Relaxed structures: Hf2ZrNbN4

One point defect at a time was put into Hf2ZrNbN4: Nb-on-Zr antisite; Hf vacancy; Nb-on-Hf antisite. The perfect cell has 32 atoms. Its lattice was held, and the atoms relaxed.

Hf2ZrNbN4 (P4/mmm), relaxed in r2SCAN (VASP):
{"group": "P4/mmm", "cell": {"a": 4.506, "c": 4.509}, "sites": [["Hf", "2e", 0, 0.5, 0.5], ["N", "1b", 0, 0, 0.5], ["N", "1d", 0.5, 0.5, 0.5], ["N", "2f", 0, 0.5, 0], ["Nb", "1c", 0.5, 0.5, 0], ["Zr", "1a", 0, 0, 0]]}

Hf2ZrNbN4 (P4/mmm), relaxed in PBEsol (VASP):
{"group": "P4/mmm", "cell": {"a": 4.478, "c": 4.481}, "sites": [["Hf", "2e", 0, 0.5, 0.5], ["N", "1b", 0, 0, 0.5], ["N", "1d", 0.5, 0.5, 0.5], ["N", "2f", 0, 0.5, 0], ["Nb", "1c", 0.5, 0.5, 0], ["Zr", "1a", 0, 0, 0]]}

A neutral Nb-on-Zr antisite in Hf2ZrNbN4 (P4/mmm), 32-atom cell, relaxed in r2SCAN (VASP):
{"group": "I4/mmm", "cell": {"a": 9.011, "c": 9.017}, "sites": [["Hf", "16n", 0, 0.2484, 0.2468], ["N", "4d", 0, 0.5, 0.25], ["N", "4e", 0, 0, 0.2515], ["N", "8f", 0.25, 0.25, 0.25], ["N", "8i", 0, 0.2497, 0], ["N", "8j", 0, 0.2503, 0.5], ["Nb", "2a", 0, 0, 0], ["Nb", "8h", 0.2481, 0.2481, 0.5], ["Zr", "2b", 0, 0, 0.5], ["Zr", "4c", 0, 0.5, 0]]}

A neutral Nb-on-Zr antisite in Hf2ZrNbN4 (P4/mmm), 32-atom cell, relaxed in PBEsol (VASP):
{"group": "I4/mmm", "cell": {"a": 8.955, "c": 8.962}, "sites": [["Hf", "16n", 0, 0.2489, 0.2478], ["N", "4d", 0, 0.5, 0.25], ["N", "4e", 0, 0, 0.25], ["N", "8f", 0.25, 0.25, 0.25], ["N", "8i", 0, 0.2487, 0], ["N", "8j", 0, 0.2502, 0.5], ["Nb", "2a", 0, 0, 0], ["Nb", "8h", 0.2489, 0.2489, 0.5], ["Zr", "2b", 0, 0, 0.5], ["Zr", "4c", 0, 0.5, 0]]}

A neutral Hf vacancy in Hf2ZrNbN4 (P4/mmm), 32-atom cell, relaxed in r2SCAN (VASP):
{"group": "Immm", "cell": {"a": 9.011, "b": 9.011, "c": 9.017}, "sites": [["Hf", "2b", 0, 0.5, 0.5], ["Hf", "2c", 0, 0, 0.5], ["Hf", "2d", 0, 0.5, 0], ["Hf", "8n", 0.2456, 0.2428, 0], ["N", "4e", 0.2492, 0.5, 0.5], ["N", "4f", 0.249, 0.5, 0], ["N", "4g", 0, 0.2599, 0], ["N", "4h", 0, 0.2502, 0.5], ["N", "4i", 0, 0, 0.2514], ["N", "4j", 0, 0.5, 0.2489], ["N", "8k", 0.25, 0.25, 0.25], ["Nb", "8m", 0.2392, 0, 0.2394], ["Zr", "8l", 0, 0.2435, 0.2468]]}

A neutral Hf vacancy in Hf2ZrNbN4 (P4/mmm), 32-atom cell, relaxed in PBEsol (VASP):
{"group": "Immm", "cell": {"a": 8.955, "b": 8.955, "c": 8.962}, "sites": [["Hf", "2b", 0, 0.5, 0.5], ["Hf", "2c", 0, 0, 0.5], ["Hf", "2d", 0, 0.5, 0], ["Hf", "8n", 0.2459, 0.2442, 0], ["N", "4e", 0.2497, 0, 0], ["N", "4f", 0.2492, 0.5, 0], ["N", "4g", 0, 0.2575, 0], ["N", "4h", 0, 0.2501, 0.5], ["N", "4i", 0, 0, 0.2502], ["N", "4j", 0, 0.5, 0.2492], ["N", "8k", 0.25, 0.25, 0.25], ["Nb", "8m", 0.2402, 0, 0.2405], ["Zr", "8l", 0, 0.2446, 0.2468]]}

A neutral Nb-on-Hf antisite in Hf2ZrNbN4 (P4/mmm), 32-atom cell, relaxed in r2SCAN (VASP):
{"group": "Immm", "cell": {"a": 9.011, "b": 9.011, "c": 9.017}, "sites": [["Hf", "2a", 0, 0, 0], ["Hf", "2c", 0, 0, 0.5], ["Hf", "2d", 0, 0.5, 0], ["Hf", "8n", 0.2475, 0.2537, 0.5], ["N", "4e", 0.2455, 0, 0], ["N", "4f", 0.2493, 0.5, 0], ["N", "4g", 0, 0.25, 0], ["N", "4h", 0, 0.244, 0.5], ["N", "4i", 0, 0, 0.2494], ["N", "4j", 0, 0.5, 0.2456], ["N", "8k", 0.25, 0.25, 0.25], ["Nb", "2b", 0, 0.5, 0.5], ["Nb", "8m", 0.2491, 0, 0.2511], ["Zr", "8l", 0, 0.2531, 0.2518]]}

A neutral Nb-on-Hf antisite in Hf2ZrNbN4 (P4/mmm), 32-atom cell, relaxed in PBEsol (VASP):
{"group": "Immm", "cell": {"a": 8.955, "b": 8.955, "c": 8.962}, "sites": [["Hf", "2a", 0, 0, 0], ["Hf", "2c", 0, 0, 0.5], ["Hf", "2d", 0, 0.5, 0], ["Hf", "8n", 0.2481, 0.2527, 0.5], ["N", "4e", 0.2475, 0, 0], ["N", "4f", 0.2495, 0.5, 0], ["N", "4g", 0, 0.2501, 0], ["N", "4h", 0, 0.2462, 0.5], ["N", "4i", 0, 0, 0.2495], ["N", "4j", 0, 0.5, 0.2477], ["N", "8k", 0.25, 0.25, 0.25], ["Nb", "2b", 0, 0.5, 0.5], ["Nb", "8m", 0.2494, 0, 0.2509], ["Zr", "8l", 0, 0.2523, 0.2513]]}
